CuGe2Bi3 (Imm2)

CuGe2Bi3 was built from CuGe2As3 (Imm2) by replacing As by Bi.

The geometry is from r2SCAN (our DFT code, 500 eV cutoff) under symmetry constraints. Values from PBEsol (our DFT code) and the machine-learned potential PET-MAD-S 1.6 follow a separate relaxation.

Computing times, on virtual CPUs of a shared AMD EPYC server
Method | k-points | One run
r2SCAN (our DFT code) | 9×9×9 | 2.8 min on 2 CPUs
PBEsol (our DFT code) | 9×9×9 | 2.7 min on 1 CPU
r2SCAN+SOC (our DFT code) | 9×9×9 | 5.3 min on 4 CPUs
HSE06 (our DFT code) | 7×7×7 | 1.9 min on 8 CPUs
PET-MAD-S 1.6 | n/a | under 1 s on 1 CPU
One run is the wall time to compute the 6-atom cell from scratch, at fixed geometry with those k-points, plus any analysis of its bands, orbitals and charges, which differs between methods.

For the thermal conductivity, force constants were fitted to randomly displaced supercells, with k-meshes of their own, for the phonons' Boltzmann equation with three-phonon, four-phonon and isotope scattering. The crystal is perfect, ordered and at its 0 K volume, and conduction and scattering by electrons are left out. With r2SCAN or PBEsol, half of about 90 measured crystals came within a fifth and nine in ten within a factor of 2, not counting the softest and most anharmonic, for which no value is given. Where a gap was too narrow for Born charges, long-range dipole forces are left out, which in tests changed a value by up to about 10%. A learned potential lacks long-range dipole forces, and is typically 10 to 25% from DFT.

The crystal is orthorhombic (Imm2). Its primitive cell in extended XYZ format, in Å:
6
Lattice="-4.459 0 0 0 0 -6.2712 2.2295 -6.6232 -3.1356" pbc="T T T"
Cu 0 0 -6.224
Ge 0 -4.416 -6.421
Ge -2.229 -2.208 -3.285
Bi -2.229 0 -4.934
Bi 0 -2.056 -1.596
Bi -2.229 -4.567 -4.732

Property | r2SCAN | PBEsol | PET-MAD-S 1.6
Formation energy (eV/atom) | 0.238 | 0.258 | 0.231
Volume per atom (Å³) | 30.87 | 30.40 | 31.18
Mean lattice thermal conductivity at 300 K (W/(m K)) | 7.7 | 4.6 | 7.8
Bulk modulus (GPa) | n/a | 48 | 46

It has no band gap in r2SCAN. It has none in HSE06 either. VdW-DF2 in the program VASP disagrees on the volume per atom, giving 35.52 Å³.

At 0 K, r2SCAN finds no imaginary vibration at the zone centre. In r2SCAN it is unstable against its elements.